Relaxed structures: Ca2Ga5Al3

One point defect at a time was put into Ca2Ga5Al3: Ga-on-Al antisite (5-fold site); Ca vacancy; Al-on-Ga antisite (site 3 of 4). The perfect cell has 30 atoms. Its lattice was held, and the atoms relaxed.

Ca2Ga5Al3 (P-4m2), relaxed in r2SCAN (VASP):
{"group": "P-4m2", "cell": {"a": 4.333, "c": 10.789}, "sites": [["Al", "1d", 0, 0, 0.5], ["Al", "2g", 0, 0.5, 0.3623], ["Ca", "2g", 0, 0.5, 0.7558], ["Ga", "1a", 0, 0, 0], ["Ga", "1b", 0.5, 0.5, 0], ["Ga", "1c", 0.5, 0.5, 0.5], ["Ga", "2g", 0, 0.5, 0.1328]]}

Ca2Ga5Al3 (P-4m2), relaxed in PBEsol (GPAW):
{"group": "P-4m2", "cell": {"a": 4.334, "c": 10.819}, "sites": [["Al", "1d", 0, 0, 0.5], ["Al", "2g", 0, 0.5, 0.3621], ["Ca", "2g", 0, 0.5, 0.7549], ["Ga", "1a", 0, 0, 0], ["Ga", "1b", 0.5, 0.5, 0], ["Ga", "1c", 0.5, 0.5, 0.5], ["Ga", "2g", 0, 0.5, 0.133]]}

A neutral Ga-on-Al antisite (5-fold site) in Ca2Ga5Al3 (P-4m2), 30-atom cell, relaxed in r2SCAN (VASP):
30
Lattice="4.3326 4.3326 0 -4.3326 8.6653 0 0 0 10.7894" pbc="T T T"
Ga -2.166 6.499 0.003
Ga 0 8.665 0
Ga -2.163 4.325 1.432
Ga 2.166 4.333 1.436
Ga -2.17 8.673 1.432
Ca 0 2.166 2.609
Ca -0.009 6.504 2.633
Ca 0.009 10.827 2.633
Al -2.155 4.322 3.913
Al 2.166 4.333 3.919
Al -2.178 8.676 3.913
Al -0.003 0.056 5.421
Ga 2.153 2.17 5.405
Al 0.003 4.276 5.421
Ga -2.166 6.499 5.385
Ga 2.179 6.495 5.405
Al 0 8.665 5.391
Ga 0 2.166 6.921
Al 0 6.483 6.868
Al 0 10.847 6.868
Ca 2.166 4.333 8.141
Ca -2.169 8.677 8.143
Ca 2.169 8.654 8.143
Ga -0.008 6.504 9.346
Ga 0.008 10.827 9.346
Ga 0 2.166 9.37
Ga 0.002 4.342 10.784
Ga 2.156 6.494 10.782
Ga -2.156 10.836 10.782
Ga -0.002 12.989 10.784

A neutral Ga-on-Al antisite (5-fold site) in Ca2Ga5Al3 (P-4m2), 30-atom cell, relaxed in PBEsol (GPAW):
30
Lattice="4.3343 4.3343 0 -4.3343 8.6686 0 0 0 10.8193" pbc="T T T"
Ga -2.167 6.501 0.005
Ga 0 8.669 0.001
Ga -2.164 4.327 1.439
Ga 2.167 4.334 1.443
Ga -2.171 8.676 1.439
Ca 0 2.167 2.63
Ca -0.009 6.506 2.652
Ca 0.009 10.831 2.652
Al -2.156 4.322 3.921
Al 2.167 4.334 3.927
Al -2.178 8.681 3.921
Al -0.002 0.044 5.43
Ga 2.149 2.172 5.422
Al 0.002 4.291 5.43
Ga -2.167 6.501 5.397
Ga 2.185 6.497 5.422
Al 0 8.669 5.404
Ga 0 2.167 6.943
Al 0.001 6.488 6.888
Al -0.001 10.849 6.888
Ca 2.167 4.334 8.155
Ca -2.17 8.678 8.155
Ca 2.17 8.66 8.155
Ga 0 2.167 9.392
Ga -0.009 6.507 9.37
Ga 0.009 10.83 9.37
Ga 0.001 4.343 10.815
Ga 2.157 6.498 10.814
Ga -2.157 10.839 10.814
Ga -0.001 12.994 10.815

A neutral Ca vacancy in Ca2Ga5Al3 (P-4m2), 30-atom cell, relaxed in r2SCAN (VASP):
29
Lattice="4.3326 4.3326 0 -4.3326 8.6653 0 0 0 10.7894" pbc="T T T"
Ga 0.001 0.027 0.027
Ga 2.139 2.165 0.027
Ga -0.001 4.305 0.027
Ga 2.193 6.5 0.027
Ga -2.155 4.321 1.437
Ga 2.166 4.333 1.432
Ga -2.177 8.676 1.437
Ca 0.002 6.487 2.626
Ca -0.002 10.843 2.626
Al -2.124 4.282 3.896
Al 2.166 4.333 3.876
Al -2.209 8.716 3.896
Ga 2.157 2.186 5.398
Al 0.02 4.316 5.391
Al 4.312 4.349 5.391
Ga -2.166 6.499 5.365
Ga 2.176 6.479 5.398
Al 0 8.665 5.371
Al 0 2.166 6.897
Al 0.002 6.493 6.883
Al -0.002 10.837 6.883
Ca 2.166 4.333 8.177
Ca -2.167 8.669 8.158
Ca 2.167 8.662 8.158
Ga 0 2.166 9.344
Ga 0.016 6.48 9.352
Ga -0.016 10.85 9.352
Ga -2.166 6.499 10.786
Ga 0 8.665 10.786

A neutral Ca vacancy in Ca2Ga5Al3 (P-4m2), 30-atom cell, relaxed in PBEsol (GPAW):
29
Lattice="4.3343 4.3343 0 -4.3343 8.6686 0 0 0 10.8193" pbc="T T T"
Ga 0.001 0.021 0.024
Ga 2.146 2.166 0.025
Ga -0.001 4.313 0.024
Ga 2.188 6.503 0.025
Ga -2.157 4.325 1.443
Ga 2.167 4.334 1.438
Ga -2.177 8.678 1.443
Ca -0.002 6.494 2.642
Ca 0.002 10.843 2.642
Al -2.124 4.285 3.907
Al 2.167 4.334 3.889
Al -2.21 8.718 3.907
Ga 2.161 2.187 5.415
Al 0.019 4.324 5.412
Al 4.315 4.344 5.412
Ga -2.167 6.501 5.377
Ga 2.174 6.481 5.415
Al 0 8.669 5.384
Al 0 2.167 6.918
Al -0.001 6.5 6.906
Al 0.001 10.837 6.906
Ca -2.164 4.329 8.172
Ca 2.167 4.334 8.187
Ca -2.17 8.674 8.172
Ga 0 2.167 9.37
Ga 0.017 6.483 9.376
Ga -0.017 10.854 9.376
Ga -2.167 6.501 10.814
Ga 0 8.669 10.814

A neutral Al-on-Ga antisite (site 3 of 4) in Ca2Ga5Al3 (P-4m2), 30-atom cell, relaxed in r2SCAN (VASP):
{"group": "C222", "cell": {"a": 6.127, "b": 18.382, "c": 10.789}, "sites": [["Al", "2c", 0, 0.5, 0.5], ["Al", "2d", 0, 0, 0.5], ["Al", "4h", 0, 0.3365, 0.5], ["Al", "4k", 0.25, 0.25, 0.3648], ["Al", "8l", 0.2474, 0.083, 0.6403], ["Ca", "4k", 0.25, 0.25, 0.7543], ["Ca", "8l", 0.2481, 0.4163, 0.2419], ["Ga", "2a", 0, 0, 0], ["Ga", "2b", 0, 0.5, 0], ["Ga", "4g", 0, 0.1677, 0], ["Ga", "4g", 0, 0.3323, 0], ["Ga", "4h", 0, 0.1654, 0.5], ["Ga", "4k", 0.25, 0.25, 0.1348], ["Ga", "8l", 0.2492, 0.0838, 0.8689]]}

A neutral Al-on-Ga antisite (site 3 of 4) in Ca2Ga5Al3 (P-4m2), 30-atom cell, relaxed in PBEsol (GPAW):
{"group": "C222", "cell": {"a": 6.13, "b": 18.389, "c": 10.819}, "sites": [["Al", "2c", 0, 0.5, 0.5], ["Al", "2d", 0, 0, 0.5], ["Al", "4h", 0, 0.3366, 0.5], ["Al", "4k", 0.25, 0.25, 0.3652], ["Al", "8l", 0.2479, 0.0827, 0.6405], ["Ca", "4k", 0.25, 0.25, 0.7531], ["Ca", "8l", 0.2483, 0.4163, 0.2429], ["Ga", "2a", 0, 0, 0], ["Ga", "2b", 0, 0.5, 0], ["Ga", "4g", 0, 0.1681, 0], ["Ga", "4g", 0, 0.332, 0], ["Ga", "4h", 0, 0.1651, 0.5], ["Ga", "4k", 0.25, 0.25, 0.1355], ["Ga", "8l", 0.2493, 0.084, 0.8689]]}
